Computed properties of Zr3WN4 (P-6m2)

Zr3WN4 was built from Zr3MoN4 (P-6m2; itself made from ZrN by substitution) by replacing Mo by W.

Method
The geometry is from r2SCAN (VASP, 520 eV cutoff) under symmetry constraints. Values from PBE (Quantum ESPRESSO) and the machine-learned potential PET-OMAD-S follow a separate relaxation.

Computing times, on virtual CPUs of a shared server
Method | k-points | One run
r2SCAN (VASP) | 15×15×4 | not given
r2SCAN (GPAW) | 15×15×4 | 4.7 min on 8 CPUs
PBE (Quantum ESPRESSO) | 15×15×4 | not given
LAK (VASP) | 15×15×4 | not given
PET-OMAD-S | n/a | under 1 s on 1 CPU
One run is the wall time to compute the 8-atom cell from scratch, at fixed geometry with those k-points, plus any analysis of its bands, orbitals and charges, which differs between methods.

The density of states is a broadened average over interpolated bands, and can be 20% or more from the value at the Fermi level itself.

Structure
The crystal is hexagonal (P-6m2). Its primitive cell in JSON:
{"lattice_angstrom": [[3.077, 0.0, 0.0], [-1.5385, 2.6648, 0.0], [0.0, 0.0, 11.2439]], "species": ["N", "N", "N", "N", "Zr", "Zr", "Zr", "W"], "fractional": [[0.6667, 0.3333, 0.8886], [0.6667, 0.3333, 0.1114], [0.6667, 0.3333, 0.3752], [0.6667, 0.3333, 0.6248], [0.3333, 0.6667, 0.2542], [0.0, 0.0, 0.5], [0.3333, 0.6667, 0.7458], [0.0, 0.0, 0.0]]}

Properties
Formation energy (eV/atom): r2SCAN gives −1.427, PBE gives −1.236, PET-OMAD-S gives −1.498
Volume per atom (Å³): r2SCAN gives 11.52, PBE gives 11.58, PET-OMAD-S gives 11.22
Bulk modulus (GPa): PET-OMAD-S gives 257
Density of states at E_F (states/eV per atom): r2SCAN gives 0.35, PBE gives 0.42

It has no band gap in r2SCAN, and the states at the Fermi level are mainly Zr d.

Stability
At 0 K, PET-OMAD-S finds no imaginary vibration in a supercell of 32 atoms.